Relaxed structures: Sb2Te

The amount of Ag in Sb2Te was varied, by putting it in place of one Sb atom (site 3 of 3) in cells of 36 and 9 atoms. In each cell the atoms and the lattice relaxed.

Sb2Te (P-3m1), relaxed in vdW-DF3-opt2 (Quantum ESPRESSO):
{"group": "P-3m1", "cell": {"a": 4.345, "c": 17.553}, "sites": [["Sb", "2c", 0, 0, 0.3464], ["Sb", "2d", "1/3", "2/3", 0.5659], ["Sb", "2d", "1/3", "2/3", 0.8883], ["Te", "1a", 0, 0, 0], ["Te", "2d", "1/3", "2/3", 0.2088]]}

Sb2Te (P-3m1), relaxed in r2SCAN+rVV10+SOC (our DFT code):
{"group": "P-3m1", "cell": {"a": 4.313, "c": 17.808}, "sites": [["Sb", "2c", 0, 0, 0.349], ["Sb", "2d", "1/3", "2/3", 0.5658], ["Sb", "2d", "1/3", "2/3", 0.8898], ["Te", "1a", 0, 0, 0], ["Te", "2d", "1/3", "2/3", 0.2052]]}

Sb2Te (P-3m1), relaxed in rev-vdW-DF2 (CP2K):
{"group": "P-3m1", "cell": {"a": 4.393, "c": 17.967}, "sites": [["Sb", "2c", 0, 0, 0.3466], ["Sb", "2d", "1/3", "2/3", 0.567], ["Sb", "2d", "1/3", "2/3", 0.8892], ["Te", "1a", 0, 0, 0], ["Te", "2d", "1/3", "2/3", 0.2065]]}

Ag substituting for Sb (site 3 of 3) in Sb2Te (P-3m1), 4.17% Ag, relaxed in r2SCAN+rVV10 (our DFT code):
{"group": "P3m1", "cell": {"a": 8.563, "c": 17.605}, "sites": [["Ag", "1a", 0, 0, 0.4392], ["Sb", "1a", 0, 0, 0.1072], ["Sb", "1b", "1/3", "2/3", 0.565], ["Sb", "1b", "1/3", "2/3", 0.8832], ["Sb", "1c", "2/3", "1/3", 0.3473], ["Sb", "1c", "2/3", "1/3", 0.6422], ["Sb", "3d", 0.0041, 0.5021, 0.1171], ["Sb", "3d", 0.0054, 0.5027, 0.4308], ["Sb", "3d", 0.1597, 0.3194, 0.3515], ["Sb", "3d", 0.1659, 0.3319, 0.651], ["Sb", "3d", 0.3214, 0.1607, 0.5588], ["Sb", "3d", 0.334, 0.167, 0.8913], ["Te", "1a", 0, 0, 0.7937], ["Te", "1b", "1/3", "2/3", 0.2215], ["Te", "1c", "2/3", "1/3", 0.003], ["Te", "3d", 0.1678, 0.3356, 0.9996], ["Te", "3d", 0.3311, 0.1656, 0.209], ["Te", "3d", 0.5021, 0.0042, 0.7901]]}

Ag substituting for Sb (site 3 of 3) in Sb2Te (P-3m1), 4.17% Ag, relaxed in rVV10 (our DFT code):
{"group": "P3m1", "cell": {"a": 8.766, "c": 17.886}, "sites": [["Ag", "1a", 0, 0, 0.4379], ["Sb", "1a", 0, 0, 0.108], ["Sb", "1b", "1/3", "2/3", 0.5669], ["Sb", "1b", "1/3", "2/3", 0.8834], ["Sb", "1c", "2/3", "1/3", 0.3466], ["Sb", "1c", "2/3", "1/3", 0.6445], ["Sb", "3d", 0.0033, 0.5017, 0.1163], ["Sb", "3d", 0.0046, 0.5023, 0.4303], ["Sb", "3d", 0.1601, 0.3203, 0.3508], ["Sb", "3d", 0.166, 0.3319, 0.6525], ["Sb", "3d", 0.3215, 0.1608, 0.561], ["Sb", "3d", 0.334, 0.167, 0.8902], ["Te", "1a", 0, 0, 0.7934], ["Te", "1b", "1/3", "2/3", 0.2192], ["Te", "1c", "2/3", "1/3", 0.0024], ["Te", "3d", 0.1677, 0.3354, 0.9995], ["Te", "3d", 0.3312, 0.1656, 0.2084], ["Te", "3d", 0.502, 0.0041, 0.7902]]}

Ag substituting for Sb (site 3 of 3) in Sb2Te (P-3m1), 4.17% Ag, relaxed in vdW-DF3-opt2 (Quantum ESPRESSO):
{"group": "P3m1", "cell": {"a": 8.627, "c": 17.425}, "sites": [["Ag", "1a", 0, 0, 0.4418], ["Sb", "1a", 0, 0, 0.1084], ["Sb", "1b", "1/3", "2/3", 0.5651], ["Sb", "1b", "1/3", "2/3", 0.8823], ["Sb", "1c", "2/3", "1/3", 0.3458], ["Sb", "1c", "2/3", "1/3", 0.6446], ["Sb", "3d", 0.0044, 0.5022, 0.4321], ["Sb", "3d", 0.0049, 0.5025, 0.1173], ["Sb", "3d", 0.1591, 0.3182, 0.3505], ["Sb", "3d", 0.1659, 0.3319, 0.6532], ["Sb", "3d", 0.3198, 0.1599, 0.5586], ["Sb", "3d", 0.3346, 0.1673, 0.8895], ["Te", "1a", 0, 0, 0.7902], ["Te", "1b", "1/3", "2/3", 0.2246], ["Te", "1c", "2/3", "1/3", 0.0027], ["Te", "3d", 0.168, 0.3361, 0.9993], ["Te", "3d", 0.331, 0.1655, 0.2114], ["Te", "3d", 0.5024, 0.0048, 0.7864]]}

Ag substituting for Sb (site 3 of 3) in Sb2Te (P-3m1), 4.17% Ag, relaxed in r2SCAN+rVV10+SOC (our DFT code):
{"group": "P3m1", "cell": {"a": 8.571, "c": 17.612}, "sites": [["Ag", "1a", 0, 0, 0.4395], ["Sb", "1a", 0, 0, 0.1068], ["Sb", "1b", "1/3", "2/3", 0.565], ["Sb", "1b", "1/3", "2/3", 0.8828], ["Sb", "1c", "2/3", "1/3", 0.3475], ["Sb", "1c", "2/3", "1/3", 0.642], ["Sb", "3d", 0.0035, 0.5018, 0.1171], ["Sb", "3d", 0.0054, 0.5027, 0.4309], ["Sb", "3d", 0.1597, 0.3194, 0.3517], ["Sb", "3d", 0.166, 0.332, 0.651], ["Sb", "3d", 0.3207, 0.1603, 0.5589], ["Sb", "3d", 0.3337, 0.1669, 0.8913], ["Te", "1a", 0, 0, 0.7936], ["Te", "1b", "1/3", "2/3", 0.2211], ["Te", "1c", "2/3", "1/3", 0.003], ["Te", "3d", 0.1678, 0.3357, 0.9996], ["Te", "3d", 0.331, 0.1655, 0.2091], ["Te", "3d", 0.5023, 0.0045, 0.79]]}

Ag substituting for Sb (site 3 of 3) in Sb2Te (P-3m1), 4.17% Ag, relaxed in rev-vdW-DF2 (CP2K):
{"group": "P3m1", "cell": {"a": 8.731, "c": 17.826}, "sites": [["Ag", "1a", 0, 0, 0.4405], ["Sb", "1a", 0, 0, 0.1069], ["Sb", "1b", "1/3", "2/3", 0.5663], ["Sb", "1b", "1/3", "2/3", 0.8823], ["Sb", "1c", "2/3", "1/3", 0.3457], ["Sb", "1c", "2/3", "1/3", 0.6443], ["Sb", "3d", 0.0041, 0.5021, 0.1166], ["Sb", "3d", 0.0043, 0.5022, 0.4308], ["Sb", "3d", 0.1594, 0.3189, 0.3505], ["Sb", "3d", 0.1659, 0.3318, 0.653], ["Sb", "3d", 0.3205, 0.1602, 0.5601], ["Sb", "3d", 0.3341, 0.1671, 0.8907], ["Te", "1a", 0, 0, 0.7929], ["Te", "1b", "1/3", "2/3", 0.2215], ["Te", "1c", "2/3", "1/3", 0.0029], ["Te", "3d", 0.1681, 0.3363, 0.9993], ["Te", "3d", 0.3307, 0.1653, 0.2089], ["Te", "3d", 0.5026, 0.0051, 0.7891]]}

Ag substituting for Sb (site 3 of 3) in Sb2Te (P-3m1), 16.7% Ag, relaxed in r2SCAN+rVV10 (our DFT code):
9
Lattice="2.1139 -3.6614 0 2.1139 3.6614 0 0 0 16.8839" pbc="T T T"
Te 0 0 0.009
Sb 2.114 -1.22 2.083
Te 2.114 1.22 3.892
Sb 0 0 6.069
Ag 2.114 -1.22 7.409
Sb 2.114 1.22 9.175
Sb 0 0 10.865
Te 2.114 -1.22 13.102
Sb 2.114 1.22 14.932

Ag substituting for Sb (site 3 of 3) in Sb2Te (P-3m1), 16.7% Ag, relaxed in rVV10 (our DFT code):
9
Lattice="2.1741 -3.7657 0 2.1741 3.7657 0 0 0 17.116" pbc="T T T"
Te 0 0 0.011
Sb 2.174 -1.255 2.099
Te 2.174 1.255 3.908
Sb 0 0 6.169
Ag 2.174 -1.255 7.494
Sb 2.174 1.255 9.319
Sb 0 0 11.019
Te 2.174 -1.255 13.308
Sb 2.174 1.255 15.136

Ag substituting for Sb (site 3 of 3) in Sb2Te (P-3m1), 16.7% Ag, relaxed in LDA (VASP) (doubtful: it relaxed to a cell whose proportions differ from the given one's by over 8%):
9
Lattice="2.1422 -3.7104 0 2.1422 3.7104 0 0 0 15.7601" pbc="T T T"
Te 0 0 0.018
Sb 2.142 -1.237 1.944
Te 2.142 1.237 3.698
Sb 0 0 5.716
Ag 2.142 -1.237 6.991
Sb 2.142 1.237 8.455
Sb 0 0 10.178
Te 2.142 -1.237 12.118
Sb 2.142 1.237 13.923

Ag substituting for Sb (site 3 of 3) in Sb2Te (P-3m1), 16.7% Ag, relaxed in vdW-DF3-opt2 (Quantum ESPRESSO):
9
Lattice="2.1729 -3.7636 0 2.1729 3.7636 0 0 0 16.1043" pbc="T T T"
Te 0 0 0.014
Sb 2.173 -1.255 1.981
Te 2.173 1.255 3.756
Sb 0 0 5.814
Ag 2.173 -1.255 7.123
Sb 2.173 1.255 8.685
Sb 0 0 10.398
Te 2.173 -1.255 12.415
Sb 2.173 1.255 14.231

Ag substituting for Sb (site 3 of 3) in Sb2Te (P-3m1), 16.7% Ag, relaxed in r2SCAN+rVV10+SOC (our DFT code):
9
Lattice="2.1503 -3.7245 0 2.1503 3.7245 0 0 0 16.2852" pbc="T T T"
Te 0 0 0.015
Sb 2.15 -1.241 2.011
Te 2.15 1.241 3.786
Sb 0 0 5.875
Ag 2.15 -1.241 7.181
Sb 2.15 1.241 8.808
Sb 0 0 10.49
Te 2.15 -1.241 12.583
Sb 2.15 1.241 14.394

Ag substituting for Sb (site 3 of 3) in Sb2Te (P-3m1), 16.7% Ag, relaxed in rev-vdW-DF2 (CP2K):
9
Lattice="2.1694 -3.7575 0 2.1694 3.7575 0 0 0 16.9692" pbc="T T T"
Te 0 0 0.01
Sb 2.169 -1.252 2.082
Te 2.169 1.252 3.901
Sb 0 0 6.127
Ag 2.169 -1.252 7.464
Sb 2.169 1.252 9.207
Sb 0 0 10.929
Te 2.169 -1.252 13.159
Sb 2.169 1.252 14.999
